HfNbCS (P-3m1)

This crystal was modelled from HfNbCS (P-6m2) by rearranging the Nb and Hf atoms into a pattern of space group P-3m1.

VASP relaxed the cell in r2SCAN, with PBE PAW potentials (C, S, Nb_sv, Hf_pv), a 520 eV cutoff, Gaussian smearing of 0.1 eV. That geometry also served for the hybrid HSE06 (VASP). A copy was also relaxed with PBEsol (GPAW).

Computing times, on virtual CPUs of a shared Intel Xeon server
Method | k-points | One run
r2SCAN (VASP) | 11×11×1 | not given
r2SCAN (GPAW) | 11×11×1 | 4.1 min on 8 CPUs
PBEsol (GPAW) | 11×11×1 | 2.4 min on 4 CPUs
r2SCAN-L (VASP) | 11×11×1 | not given
TPSS (VASP) | 11×11×1 | not given
HSE06 (VASP) | 10×10×1 | not given
One run is the wall time to compute the 16-atom cell from scratch, at fixed geometry with those k-points, plus any analysis of its bands, orbitals and charges, which differs between methods. HSE06 (VASP) takes its exact exchange from every second k-point along each axis.

The formation energy's elemental references include diamond-cubic C and the S8 molecule. HSE06 tends to make a metal's bands too wide and its moments too large, so a GGA is often nearer to measurement. The density of states is a broadened average over interpolated bands, and can be 20% or more from the value at the Fermi level itself.

The crystal is trigonal (P-3m1). Its primitive cell in POSCAR format:
HfNbCS
1.0
3.3563 0 0
-1.6782 2.9067 0
0 0 23.434
C S Nb Hf
4 4 4 4
Direct
0.6667 0.3333 0.1221
0.6667 0.3333 0.6221
0.6667 0.3333 0.3706
0.6667 0.3333 0.8735
0 0 0.9994
0 0 0.4946
0.3333 0.6667 0.2448
0.3333 0.6667 0.7495
0.3333 0.6667 0.0769
0.3333 0.6667 0.4183
0 0 0.1672
0 0 0.8258
0.3333 0.6667 0.5705
0.3333 0.6667 0.9228
0 0 0.6736
0 0 0.3214

Property | r2SCAN | HSE06 | PBEsol
Formation energy (eV/atom) | −1.268 | n/a | −1.199
Volume per atom (Å³) | 14.29 | n/a | 13.93
Density of states within 0.4 eV of E_F (states/eV per atom) | 0.31 | 0.25 | 0.34

It has no band gap in r2SCAN, and the states at the Fermi level are mainly Nb d and Hf d. It has none in HSE06 either.

At 0 K, the machine-learned potential MACE-MPA-0 finds no imaginary vibration in a supercell of 64 atoms. In r2SCAN another ordering, of space group P-6m2, lies 2 meV/atom lower.